Relaxed structures: InAlAs2

In InAlAs2, one In atom in 12 (8-fold site) was replaced by Sn or Pb. All runs used one cell of 48 atoms, in which the atoms and the lattice relaxed.

InAlAs2 (Amm2), relaxed in r2SCAN:
{"group": "Amm2", "cell": {"a": 16.07, "b": 5.306, "c": 5.972}, "sites": [["Al", "2a", 0, 0, 0.0578], ["Al", "4c", 0.3344, 0, 0.5593], ["As", "2a", 0, 0, 0.642], ["As", "2b", 0.5, 0, 0.5481], ["As", "4c", 0.2086, 0, 0.8543], ["As", "4c", 0.3296, 0, 0.124], ["In", "2b", 0.5, 0, 0.9998], ["In", "4c", 0.1417, 0, 0.3386]]}

InAlAs2 (Amm2), relaxed in HSE03:
{"group": "Amm2", "cell": {"a": 15.886, "b": 5.317, "c": 5.975}, "sites": [["Al", "2a", 0, 0, 0.0537], ["Al", "4c", 0.3336, 0, 0.5644], ["As", "2a", 0, 0, 0.6383], ["As", "2b", 0.5, 0, 0.5293], ["As", "4c", 0.2058, 0, 0.862], ["As", "4c", 0.3292, 0, 0.1267], ["In", "2b", 0.5, 0, 0.9826], ["In", "4c", 0.1423, 0, 0.345]]}

Sn substituting for In (8-fold site) in InAlAs2 (Amm2), 1 in 12, relaxed in r2SCAN:
48
Lattice="0.0139 5.3082 5.974 0.0139 -5.3082 5.974 16.0962 0 0.0362" pbc="T T T"
In 8.041 0 0.02
As 3.366 0 0.932
As 12.758 0 0.87
As 16.081 0 2.171
Al 10.72 0 2.641
Al 5.397 0 2.666
As 8.065 0 2.718
In 8.06 -2.654 3.016
In 8.06 2.654 3.016
As 3.38 -2.673 3.9
As 12.751 -2.655 3.862
Sn 2.272 0 3.904
As 3.38 2.673 3.9
As 12.751 2.655 3.862
In 13.815 0 3.969
As 16.066 -2.652 5.149
As 16.066 2.652 5.149
As 10.796 0 5.247
As 5.342 0 5.258
Al 10.727 -2.658 5.635
Al 0.033 0 5.605
Al 10.727 2.658 5.635
Al 5.405 -2.66 5.653
As 8.076 -2.656 5.712
Al 5.405 2.66 5.653
As 8.076 2.656 5.712
In 8.062 0 5.994
As 12.741 0 6.842
As 3.422 0 6.901
In 2.286 -2.643 6.957
In 13.812 -2.647 6.954
In 2.286 2.643 6.957
In 13.812 2.647 6.954
As 16.098 0 8.131
As 10.808 -2.656 8.239
As 10.808 2.656 8.239
As 5.332 -2.665 8.255
As 5.332 2.665 8.255
Al 16.091 -2.639 8.638
Al 5.418 0 8.647
Al 10.73 0 8.629
Al 16.091 2.639 8.638
As 8.078 0 8.685
In 2.297 0 9.919
In 13.836 0 9.953
As 5.347 0 11.23
As 10.811 0 11.232
Al 0.053 0 11.592

Sn substituting for In (8-fold site) in InAlAs2 (Amm2), 1 in 12, relaxed in PBEsol:
48
Lattice="0.0112 5.3281 5.9165 0.0112 -5.3281 5.9165 15.6063 0 0.0296" pbc="T T T"
In 7.796 0 0.258
As 3.123 0 0.809
As 12.502 0 0.779
As 0.01 0 2.112
Al 5.209 0 2.538
Al 10.408 0 2.533
As 7.82 0 3.015
In 7.821 -2.661 3.269
In 7.821 2.661 3.269
As 3.135 -2.682 3.735
As 12.516 -2.663 3.733
As 3.135 2.682 3.735
As 12.516 2.663 3.733
In 13.336 0 3.802
Sn 2.243 0 3.858
As 15.61 -2.664 5.122
As 15.61 2.664 5.122
As 5.182 0 5.161
As 10.466 0 5.173
Al 5.232 -2.665 5.494
Al 10.406 -2.666 5.494
Al 5.232 2.665 5.494
Al 10.406 2.666 5.494
Al 15.578 0 5.569
As 7.828 -2.664 6.027
As 7.828 2.664 6.027
In 7.814 0 6.188
As 12.501 0 6.699
In 2.287 -2.653 6.78
In 13.322 -2.663 6.756
As 3.202 0 6.76
In 2.287 2.653 6.78
In 13.322 2.663 6.756
As 0.024 0 8.023
As 5.187 -2.676 8.138
As 10.478 -2.664 8.139
As 5.187 2.676 8.138
As 10.478 2.664 8.139
Al 10.415 0 8.447
Al 5.237 0 8.473
Al 15.568 -2.659 8.552
Al 15.568 2.659 8.552
As 7.831 0 8.95
In 13.344 0 9.712
In 2.254 0 9.764
As 5.169 0 11.085
As 10.483 0 11.083
Al 15.58 0 11.495

Sn substituting for In (8-fold site) in InAlAs2 (Amm2), 1 in 12, relaxed in HSE06:
48
Lattice="0.0252 5.3022 5.9666 0.0252 -5.3022 5.9666 15.9457 0 0.0669" pbc="T T T"
In 7.962 0 0.137
As 3.315 0 0.883
As 12.669 0 0.851
As 15.938 0 2.2
Al 5.333 0 2.642
Al 10.633 0 2.639
As 8.001 0 2.836
In 7.987 -2.65 3.132
In 7.987 2.65 3.132
As 12.671 -2.652 3.842
As 12.671 2.652 3.842
As 3.33 -2.667 3.856
Sn 2.257 0 3.897
As 3.33 2.667 3.856
In 13.687 0 3.95
As 15.929 -2.645 5.178
As 5.308 0 5.242
As 15.929 2.645 5.178
As 10.71 0 5.255
Al 5.352 -2.654 5.624
Al 10.646 -2.654 5.63
Al 0.035 0 5.605
Al 5.352 2.654 5.624
Al 10.646 2.654 5.63
As 8.017 -2.653 5.831
As 8.017 2.653 5.831
In 7.996 0 6.107
As 12.665 0 6.821
In 2.279 -2.641 6.923
In 13.69 -2.644 6.934
As 3.389 0 6.86
In 2.279 2.641 6.923
In 13.69 2.644 6.934
As 5.297 -2.665 8.236
As 10.73 -2.653 8.245
As 15.961 0 8.156
As 5.297 2.665 8.236
As 10.73 2.653 8.245
Al 5.368 0 8.617
Al 10.655 0 8.618
Al 15.953 -2.639 8.665
Al 15.953 2.639 8.665
As 8.023 0 8.802
In 2.29 0 9.879
In 13.719 0 9.924
As 5.315 0 11.207
As 10.741 0 11.23
Al 0.071 0 11.584

Sn substituting for In (8-fold site) in InAlAs2 (Amm2), 1 in 12, relaxed in HSE03:
48
Lattice="0.0209 5.316 5.9784 0.0209 -5.316 5.9784 15.9262 0 0.0553" pbc="T T T"
In 7.953 0 0.133
As 12.658 0 0.845
As 3.298 0 0.875
As 15.924 0 2.202
Al 5.322 0 2.636
Al 10.622 0 2.634
As 7.989 0 2.839
In 7.976 -2.657 3.14
In 7.976 2.657 3.14
As 3.31 -2.673 3.844
As 12.665 -2.658 3.836
As 3.31 2.673 3.844
As 12.665 2.658 3.836
Sn 2.256 0 3.905
In 13.668 0 3.952
As 15.909 -2.655 5.192
As 5.294 0 5.241
As 15.909 2.655 5.192
As 10.694 0 5.255
Al 5.34 -2.661 5.624
Al 10.63 -2.661 5.63
Al 0.035 0 5.624
Al 5.34 2.661 5.624
Al 10.63 2.661 5.63
As 7.999 -2.66 5.845
As 7.999 2.66 5.845
In 7.982 0 6.115
As 12.651 0 6.826
In 13.66 -2.652 6.934
In 2.28 -2.647 6.926
As 3.373 0 6.867
In 2.28 2.647 6.926
In 13.66 2.652 6.934
As 5.286 -2.673 8.244
As 15.943 0 8.168
As 5.286 2.673 8.244
As 10.71 -2.659 8.252
As 10.71 2.659 8.252
Al 5.354 0 8.626
Al 10.64 0 8.624
Al 15.92 -2.647 8.685
Al 15.92 2.647 8.685
As 8.005 0 8.818
In 2.283 0 9.896
In 13.694 0 9.933
As 5.294 0 11.221
As 10.72 0 11.24
Al 0.062 0 11.617

Pb substituting for In (8-fold site) in InAlAs2 (Amm2), 1 in 12, relaxed in r2SCAN:
48
Lattice="0.0605 5.2885 5.9935 0.0605 -5.2885 5.9935 16.2994 0 0.157" pbc="T T T"
In 8.188 0 0.105
As 12.803 0 0.945
As 3.563 0 0.964
As 16.087 0 2.174
Al 5.518 0 2.739
As 8.19 0 2.783
Al 10.814 0 2.756
In 8.203 -2.645 3.091
In 8.203 2.645 3.091
In 13.815 0 3.824
As 12.904 -2.698 3.915
As 12.904 2.698 3.915
As 3.582 -2.739 4.005
Pb 2.251 0 4.044
As 3.582 2.739 4.005
As 0.084 -2.379 5.105
As 0.084 2.379 5.105
As 5.465 0 5.323
As 11.066 0 5.361
Al 5.562 -2.652 5.732
Al 10.924 -2.627 5.717
Al 10.924 2.627 5.717
Al 5.562 2.652 5.732
As 8.286 -2.62 5.783
As 8.286 2.62 5.783
Al 15.713 0 5.961
In 8.207 0 6.111
As 3.515 0 6.879
As 13.156 0 6.877
In 2.386 -2.639 7.029
In 2.386 2.639 7.029
In 14.09 -2.733 7.068
In 14.09 2.733 7.068
As 5.529 -2.596 8.319
As 11.021 -2.583 8.314
As 5.529 2.596 8.319
As 11.021 2.583 8.314
As 16.295 0 8.352
Al 0.118 -2.688 8.628
Al 0.118 2.688 8.628
Al 5.568 0 8.737
Al 10.844 0 8.735
As 8.237 0 8.808
In 14.064 0 10.02
In 2.427 0 10.186
As 10.981 0 11.325
As 5.634 0 11.357
Al 16.315 0 11.684

Pb substituting for In (8-fold site) in InAlAs2 (Amm2), 1 in 12, relaxed in PBEsol:
48
Lattice="0.0426 5.3279 5.9236 0.0426 -5.3279 5.9236 15.6936 0 0.1127" pbc="T T T"
In 7.856 0 0.304
As 12.595 0 0.756
As 3.21 0 0.868
As 15.656 0 2.174
Al 5.268 0 2.595
Al 10.458 0 2.56
As 7.887 0 3.056
In 7.904 -2.664 3.28
In 7.904 2.664 3.28
In 13.344 0 3.713
As 3.264 -2.735 3.812
As 12.599 -2.671 3.783
As 3.264 2.735 3.812
As 12.599 2.671 3.783
Pb 2.188 0 3.995
As 0.056 -2.606 5.091
As 0.056 2.606 5.091
As 5.253 0 5.218
As 10.581 0 5.215
Al 10.504 -2.663 5.54
Al 10.504 2.663 5.54
Al 5.306 -2.663 5.562
Al 5.306 2.663 5.562
Al 15.328 0 5.758
As 7.932 -2.662 6.031
As 7.932 2.662 6.031
In 7.898 0 6.228
As 12.652 0 6.729
In 13.435 -2.677 6.798
As 3.298 0 6.837
In 13.435 2.677 6.798
In 2.316 -2.656 6.885
In 2.316 2.656 6.885
As 0.099 0 8.081
As 5.303 -2.655 8.186
As 10.601 -2.657 8.177
As 5.303 2.655 8.186
As 10.601 2.657 8.177
Al 5.331 0 8.55
Al 10.51 0 8.502
Al 15.635 -2.674 8.643
Al 15.635 2.674 8.643
As 7.941 0 8.983
In 13.449 0 9.701
In 2.319 0 9.896
As 10.6 0 11.14
As 5.307 0 11.166
Al 15.646 0 11.549

Pb substituting for In (8-fold site) in InAlAs2 (Amm2), 1 in 12, relaxed in HSE06:
48
Lattice="0.0763 5.2785 5.977 0.0763 -5.2785 5.977 16.2045 0 0.2006" pbc="T T T"
In 8.132 0 0.212
As 3.542 0 0.937
As 12.751 0 0.927
As 15.975 0 2.216
Al 5.48 0 2.72
Al 10.761 0 2.764
As 8.148 0 2.89
In 8.161 -2.639 3.19
In 8.161 2.639 3.19
In 13.731 0 3.842
As 12.851 -2.684 3.913
As 12.851 2.684 3.913
As 3.563 -2.735 3.969
Pb 2.25 0 3.998
As 3.563 2.735 3.969
As 0.112 -2.378 5.09
As 0.112 2.378 5.09
As 5.448 0 5.305
As 11.01 0 5.387
Al 5.531 -2.65 5.703
Al 10.886 -2.625 5.72
Al 5.531 2.65 5.703
Al 10.886 2.625 5.72
As 8.27 -2.611 5.881
As 8.27 2.611 5.881
Al 15.67 0 5.979
In 8.141 0 6.221
As 3.501 0 6.836
As 13.082 0 6.864
In 14.028 -2.725 7.048
In 2.393 -2.64 6.999
In 2.393 2.64 6.999
In 14.028 2.725 7.048
As 5.524 -2.589 8.292
As 10.985 -2.586 8.32
As 5.524 2.589 8.292
As 10.985 2.586 8.32
As 16.233 0 8.368
Al 0.139 -2.675 8.602
Al 0.139 2.675 8.602
Al 5.538 0 8.701
Al 10.811 0 8.719
As 8.222 0 8.914
In 13.999 0 10
In 2.429 0 10.119
As 5.641 0 11.32
As 10.95 0 11.32
Al 16.241 0 11.697

Pb substituting for In (8-fold site) in InAlAs2 (Amm2), 1 in 12, relaxed in HSE03:
48
Lattice="0.0709 5.2936 5.9831 0.0709 -5.2936 5.9831 16.1796 0 0.1862" pbc="T T T"
In 8.116 0 0.2
As 3.516 0 0.934
As 12.761 0 0.903
As 15.979 0 2.219
Al 5.464 0 2.714
Al 10.75 0 2.747
As 8.131 0 2.887
In 8.149 -2.647 3.185
In 8.149 2.647 3.185
In 13.719 0 3.834
As 12.839 -2.686 3.91
As 12.839 2.686 3.91
As 3.541 -2.739 3.962
Pb 2.243 0 4.008
As 3.541 2.739 3.962
As 0.1 -2.4 5.107
As 0.1 2.4 5.107
As 5.434 0 5.305
As 10.985 0 5.377
Al 5.517 -2.656 5.701
Al 10.864 -2.635 5.714
Al 10.864 2.635 5.714
Al 5.517 2.656 5.701
As 8.245 -2.622 5.882
As 8.245 2.622 5.882
Al 15.652 0 5.975
In 8.136 0 6.21
As 3.491 0 6.853
As 13.053 0 6.867
In 13.99 -2.722 7.041
In 2.383 -2.646 7.009
In 2.383 2.646 7.009
In 13.99 2.722 7.041
As 5.506 -2.601 8.296
As 10.962 -2.6 8.317
As 5.506 2.601 8.296
As 10.962 2.6 8.317
As 16.214 0 8.372
Al 0.114 -2.681 8.618
Al 0.114 2.681 8.618
Al 5.525 0 8.698
Al 10.801 0 8.709
As 8.203 0 8.91
In 13.961 0 9.992
In 2.416 0 10.113
As 5.606 0 11.322
As 10.932 0 11.318
Al 16.21 0 11.708
